Crystal record: NaCaCdBi (F-43m)

The starting structure is a calculated one from the Alexandria database (agm001327879).

How was it computed?
VASP relaxed the cell in HSE06, with PBE PAW potentials (Na_pv, Ca_sv, Cd, Bi_d), a 450 eV cutoff, Gaussian smearing of 0.02 eV, 25% exact exchange screened at 0.2 1/Å, and energies, forces and stresses corrected to twice the k-points along each axis by r2SCAN's change. A copy was also relaxed with r2SCAN (VASP), the machine-learned potential PET-OMAD-S and SCAN+rVV10 (VASP).

Computing times, on virtual CPUs of a shared Intel Xeon server
Method | k-points | One run
HSE06 (VASP) | 4×4×4 | not given
r2SCAN (VASP) | 6×6×6 | not given
SCAN+rVV10 (VASP) | 6×6×6 | not given
MS2 (GPAW) | 6×6×6 | 76 s on 2 CPUs
HSEsol (VASP) | 3×3×3 | not given
PET-OMAD-S | n/a | under 1 s on 1 CPU
One run is the wall time to compute the 4-atom cell from scratch, at fixed geometry with those k-points, plus any analysis of its bands, orbitals and charges, which differs between methods. Semilocal runs correct the energies, forces and stresses of HSE06 (VASP) and HSEsol (VASP) for a coarse k-mesh, and a single run's time leaves them out.

Spin-orbit coupling is left out of the properties listed below, though the crystal holds Bi. SCAN+rVV10 is the meta-GGA SCAN with nonlocal correlation for dispersion forces.

Where are the atoms?
The crystal is cubic, F-43m (No. 216), with a = 7.725 Å. Its sites are Na 4a (0, 0, 0); Ca 4b (0, 0, 1/2); Cd 4c (1/4, 1/4, 1/4); Bi 4d (1/4, 1/4, 3/4).

What does the calculation predict?
Property | Method and value
Band gap (eV) | HSE06 gives 0.27, r2SCAN gives 0.22
Formation energy (eV/atom) | HSE06 gives −0.491, r2SCAN gives −0.539, PET-OMAD-S gives −0.456, SCAN+rVV10 gives −0.533
Volume per atom (Å³) | HSE06 gives 28.82, r2SCAN gives 28.28, PET-OMAD-S gives 27.31, SCAN+rVV10 gives 27.45
Bulk modulus (GPa) | PET-OMAD-S gives 31
Shear modulus (GPa) | PET-OMAD-S gives 17
Debye temperature from elasticity (K) | PET-OMAD-S gives 187
Highest TO phonon at Γ (cm⁻¹) | PET-OMAD-S gives 163

The HSE06 gap is so narrow that the bands may be crossed or inverted.

What is known of its stability?
At 0 K, PBEsol in the program VASP finds no imaginary vibration at the zone centre.